Relaxed structures: Ta2NbTe4

In Ta2NbTe4, every Te atom was replaced by S or Se. Each began in the structure of Ta2NbTe4, and the atoms and the lattice relaxed within its symmetry.

Ta2NbTe4 (Pm), relaxed in optPBE-vdW (VASP):
{"group": "Pm", "cell": {"a": 10.843, "b": 3.66, "c": 10.849, "beta": 119.97}, "sites": [["Nb", "1a", 0.9018, 0, 0.3895], ["Nb", "1b", 0.5122, 0.5, 0.9013], ["Ta", "1a", 0.4879, 0, 0.0981], ["Ta", "1a", 0.609, 0, 0.5106], ["Ta", "1b", 0.0979, 0.5, 0.6096], ["Ta", "1b", 0.3907, 0.5, 0.4888], ["Te", "1a", 0.333, 0, 0.6667], ["Te", "1a", 0.3335, 0, 0.2678], ["Te", "1a", 0.7306, 0, 0.0671], ["Te", "1a", 0.9342, 0, 0.6654], ["Te", "1b", 0.0681, 0.5, 0.3366], ["Te", "1b", 0.2686, 0.5, 0.9343], ["Te", "1b", 0.6662, 0.5, 0.3332], ["Te", "1b", 0.6662, 0.5, 0.7311]]}

Ta2NbS4 (Pm), relaxed in PBEsol (GPAW):
{"group": "Pm", "cell": {"a": 9.535, "b": 3.321, "c": 9.535, "beta": 119.98}, "sites": [["Nb", "1a", 0.5144, 0, 0.8852], ["Nb", "1b", 0.6294, 0.5, 0.5137], ["S", "1a", 0.0597, 0, 0.3461], ["S", "1a", 0.286, 0, 0.9408], ["S", "1a", 0.6518, 0, 0.7125], ["S", "1a", 0.6661, 0, 0.3326], ["S", "1b", 0.3337, 0.5, 0.6667], ["S", "1b", 0.3453, 0.5, 0.2861], ["S", "1b", 0.7138, 0.5, 0.0617], ["S", "1b", 0.9415, 0.5, 0.6538], ["Ta", "1a", 0.1174, 0, 0.6296], ["Ta", "1a", 0.3711, 0, 0.4861], ["Ta", "1b", 0.4863, 0.5, 0.1148], ["Ta", "1b", 0.8835, 0.5, 0.3704]]}

Ta2NbS4 (Pm), relaxed in optPBE-vdW (VASP):
{"group": "Pm", "cell": {"a": 9.691, "b": 3.371, "c": 9.693, "beta": 119.96}, "sites": [["Nb", "1a", 0.8887, 0, 0.5151], ["Nb", "1b", 0.3739, 0.5, 0.8896], ["S", "1a", 0.3328, 0, 0.6661], ["S", "1a", 0.3467, 0, 0.0626], ["S", "1a", 0.7134, 0, 0.6558], ["S", "1a", 0.9411, 0, 0.2841], ["S", "1b", 0.061, 0.5, 0.7142], ["S", "1b", 0.2848, 0.5, 0.3442], ["S", "1b", 0.6568, 0.5, 0.941], ["S", "1b", 0.6663, 0.5, 0.3323], ["Ta", "1a", 0.486, 0, 0.3735], ["Ta", "1a", 0.6252, 0, 0.1104], ["Ta", "1b", 0.1104, 0.5, 0.4846], ["Ta", "1b", 0.5128, 0.5, 0.6263]]}

Ta2NbSe4 (Pm), relaxed in PBEsol (GPAW):
{"group": "Pm", "cell": {"a": 9.989, "b": 3.409, "c": 9.99, "beta": 119.95}, "sites": [["Nb", "1a", 0.8925, 0, 0.5134], ["Nb", "1b", 0.3795, 0.5, 0.8932], ["Se", "1a", 0.3329, 0, 0.6667], ["Se", "1a", 0.3423, 0, 0.0653], ["Se", "1a", 0.7217, 0, 0.6599], ["Se", "1a", 0.937, 0, 0.277], ["Se", "1b", 0.0643, 0.5, 0.7217], ["Se", "1b", 0.277, 0.5, 0.3399], ["Se", "1b", 0.6599, 0.5, 0.937], ["Se", "1b", 0.6669, 0.5, 0.3329], ["Ta", "1a", 0.4878, 0, 0.3794], ["Ta", "1a", 0.6198, 0, 0.1068], ["Ta", "1b", 0.1069, 0.5, 0.4865], ["Ta", "1b", 0.5113, 0.5, 0.6204]]}

Ta2NbSe4 (Pm), relaxed in optPBE-vdW (VASP):
{"group": "Pm", "cell": {"a": 10.17, "b": 3.473, "c": 10.178, "beta": 119.95}, "sites": [["Nb", "1a", 0.8961, 0, 0.3819], ["Nb", "1b", 0.5137, 0.5, 0.8954], ["Se", "1a", 0.3328, 0, 0.6668], ["Se", "1a", 0.3376, 0, 0.2763], ["Se", "1a", 0.7225, 0, 0.0631], ["Se", "1a", 0.9388, 0, 0.6623], ["Se", "1b", 0.0645, 0.5, 0.3406], ["Se", "1b", 0.2763, 0.5, 0.9389], ["Se", "1b", 0.6622, 0.5, 0.7221], ["Se", "1b", 0.6661, 0.5, 0.3328], ["Ta", "1a", 0.4862, 0, 0.1038], ["Ta", "1a", 0.6173, 0, 0.5115], ["Ta", "1b", 0.1037, 0.5, 0.6169], ["Ta", "1b", 0.3822, 0.5, 0.4875]]}

Ta2NbSe4 (Pm), held on the lattice of Ta2NbTe4, relaxed in r2SCAN (VASP):
{"group": "Pm", "cell": {"a": 10.787, "b": 3.645, "c": 10.799, "beta": 119.96}, "sites": [["Nb", "1a", 0.9067, 0, 0.3873], ["Nb", "1b", 0.5149, 0.5, 0.9085], ["Se", "1a", 0.3331, 0, 0.6675], ["Se", "1a", 0.3425, 0, 0.2917], ["Se", "1a", 0.7061, 0, 0.0644], ["Se", "1a", 0.9524, 0, 0.6482], ["Se", "1b", 0.0647, 0.5, 0.3529], ["Se", "1b", 0.2981, 0.5, 0.9511], ["Se", "1b", 0.645, 0.5, 0.6953], ["Se", "1b", 0.6624, 0.5, 0.3344], ["Ta", "1a", 0.4889, 0, 0.1035], ["Ta", "1a", 0.6009, 0, 0.5032], ["Ta", "1b", 0.1021, 0.5, 0.6071], ["Ta", "1b", 0.3822, 0.5, 0.4848]]}

Ta2NbSe4 (Pm), held on the lattice of Ta2NbTe4, relaxed in PBEsol (GPAW):
{"group": "Pm", "cell": {"a": 10.643, "b": 3.57, "c": 10.643, "beta": 119.98}, "sites": [["Nb", "1a", 0.9011, 0, 0.3846], ["Nb", "1b", 0.5143, 0.5, 0.9009], ["Se", "1a", 0.3336, 0, 0.6669], ["Se", "1a", 0.3518, 0, 0.2908], ["Se", "1a", 0.7065, 0, 0.0676], ["Se", "1a", 0.9393, 0, 0.6439], ["Se", "1b", 0.0684, 0.5, 0.3582], ["Se", "1b", 0.2927, 0.5, 0.9383], ["Se", "1b", 0.6441, 0.5, 0.7031], ["Se", "1b", 0.6647, 0.5, 0.3338], ["Ta", "1a", 0.4857, 0, 0.1035], ["Ta", "1a", 0.6122, 0, 0.5078], ["Ta", "1b", 0.1032, 0.5, 0.614], ["Ta", "1b", 0.3824, 0.5, 0.4868]]}

Ta2NbSe4 (Pm), held on the lattice of Ta2NbTe4, relaxed in optPBE-vdW (VASP):
{"group": "Pm", "cell": {"a": 10.841, "b": 3.66, "c": 10.849, "beta": 119.98}, "sites": [["Nb", "1a", 0.9052, 0, 0.3873], ["Nb", "1b", 0.5147, 0.5, 0.9067], ["Se", "1a", 0.3336, 0, 0.6674], ["Se", "1a", 0.3431, 0, 0.2905], ["Se", "1a", 0.708, 0, 0.0647], ["Se", "1a", 0.9483, 0, 0.6491], ["Se", "1b", 0.0652, 0.5, 0.3523], ["Se", "1b", 0.2946, 0.5, 0.9475], ["Se", "1b", 0.6478, 0.5, 0.6995], ["Se", "1b", 0.6629, 0.5, 0.3339], ["Ta", "1a", 0.4881, 0, 0.1023], ["Ta", "1a", 0.604, 0, 0.5041], ["Ta", "1b", 0.1011, 0.5, 0.608], ["Ta", "1b", 0.3834, 0.5, 0.487]]}
